Relaxed structures: YbPt2

One point defect at a time was put into YbPt2: Yb vacancy; Pt vacancy. The perfect cell has 24 atoms. Its lattice was held, and the atoms relaxed.

YbPt2 (Fd-3m), relaxed in LDA (our DFT code):
{"group": "Fd-3m", "origin": 2, "cell": {"a": 7.502}, "sites": [["Pt", "16d", 0, 0, 0.5], ["Yb", "8a", 0.125, 0.125, 0.125]]}

A neutral Yb vacancy in YbPt2 (Fd-3m), 24-atom cell, relaxed in r2SCAN (our DFT code):
{"group": "P-43m", "cell": {"a": 7.618}, "sites": [["Pt", "4e", 0.3766, 0.3766, 0.6234], ["Pt", "12i", 0.129, 0.129, 0.6195], ["Yb", "3c", 0, 0.5, 0.5], ["Yb", "4e", 0.223, 0.223, 0.223]]}

A neutral Yb vacancy in YbPt2 (Fd-3m), 24-atom cell, relaxed in PBEsol (VASP):
{"group": "P-43m", "cell": {"a": 7.521}, "sites": [["Pt", "4e", 0.3762, 0.3762, 0.6238], ["Pt", "12i", 0.1278, 0.1278, 0.621], ["Yb", "3c", 0, 0.5, 0.5], ["Yb", "4e", 0.2289, 0.2289, 0.2289]]}

A neutral Yb vacancy in YbPt2 (Fd-3m), 24-atom cell, relaxed in LDA (our DFT code):
{"group": "P-43m", "cell": {"a": 7.502}, "sites": [["Pt", "4e", 0.3763, 0.3763, 0.6237], ["Pt", "12i", 0.1283, 0.1283, 0.6204], ["Yb", "3c", 0, 0.5, 0.5], ["Yb", "4e", 0.2266, 0.2266, 0.2266]]}

A neutral Pt vacancy in YbPt2 (Fd-3m), 24-atom cell, relaxed in r2SCAN (our DFT code):
{"group": "R-3m", "cell": {"a": 10.773, "c": 13.194}, "sites": [["Pt", "9d", 0, 0.5, 0.5], ["Pt", "18f", 0, 0.2518, 0], ["Pt", "18h", 0.0818, 0.1637, 0.6641], ["Yb", "6c", 0, 0, 0.1244], ["Yb", "18h", 0.0016, 0.5008, 0.1244]]}

A neutral Pt vacancy in YbPt2 (Fd-3m), 24-atom cell, relaxed in PBEsol (VASP):
{"group": "R-3m", "cell": {"a": 10.636, "c": 13.026}, "sites": [["Pt", "9d", 0, 0.5, 0.5], ["Pt", "18f", 0, 0.252, 0], ["Pt", "18h", 0.0816, 0.1631, 0.6667], ["Yb", "6c", 0, 0, 0.1234], ["Yb", "18h", 0.0002, 0.5001, 0.8754]]}

A neutral Pt vacancy in YbPt2 (Fd-3m), 24-atom cell, relaxed in LDA (our DFT code):
{"group": "R-3m", "cell": {"a": 10.61, "c": 12.994}, "sites": [["Pt", "9d", 0, 0.5, 0.5], ["Pt", "18f", 0, 0.2516, 0], ["Pt", "18h", 0.0819, 0.1638, 0.664], ["Yb", "6c", 0, 0, 0.1246], ["Yb", "18h", 0.0013, 0.5007, 0.1243]]}
